Hexagonal ZrTa8AlC6 from first principles

ZrTa8AlC6 was derived from TiTa8AlC6 (P-6m2; itself made from Ta4AlC3 by substitution) by replacing Ti by Zr.

How was it computed?
The geometry is from PBEsol (VASP, 520 eV cutoff) under symmetry constraints. Values from the machine-learned potential MACE-MPA-0 follow a separate relaxation.

Computing times, on virtual CPUs of a shared server
Method | k-points | One run
PBEsol (VASP) | 11×11×1 | 2.3 min on 8 CPUs
MACE-MPA-0 | n/a | 1.1 s on 1 CPU
One run is the wall time to compute the 16-atom cell from scratch, at fixed geometry with those k-points, plus any analysis of its bands, orbitals and charges, which differs between methods.

The density of states is a broadened average over interpolated bands, and can be 20% or more from the value at the Fermi level itself. The formation energy's elemental references include diamond-cubic C.

Where are the atoms?
data_ZrTa8AlC6
_symmetry_space_group_name_H-M 'P-6m2'
_symmetry_Int_Tables_number 187
_cell_length_a 3.112
_cell_length_b 3.112
_cell_length_c 24.858
_cell_angle_alpha 90
_cell_angle_beta 90
_cell_angle_gamma 120
loop_
_atom_site_label
_atom_site_fract_x
_atom_site_fract_y
_atom_site_fract_z
C1 0.6667 0.3333 0.1525
C2 0.3333 0.6667 0.3622
C3 0 0 0.2578
Al1 0.6667 0.3333 0.5
Zr1 0.3333 0.6667 0
Ta1 0 0 0.1046
Ta2 0 0 0.4104
Ta3 0.3333 0.6667 0.2043
Ta4 0.6667 0.3333 0.3108

What does the calculation predict?
Method | Formation energy (eV/atom) | Volume per atom (Å³) | Bulk modulus (GPa) | Density of states within 0.4 eV of E_F (states/eV per atom)
PBEsol | −0.602 | 13.03 | n/a | 0.39
MACE-MPA-0 | −0.581 | 13.11 | 255 | n/a

It has no band gap in PBEsol, and the states at the Fermi level are mainly Ta d and Zr d.

What is known of its stability?
At 0 K, MACE-MPA-0 finds no imaginary vibration in a supercell of 64 atoms.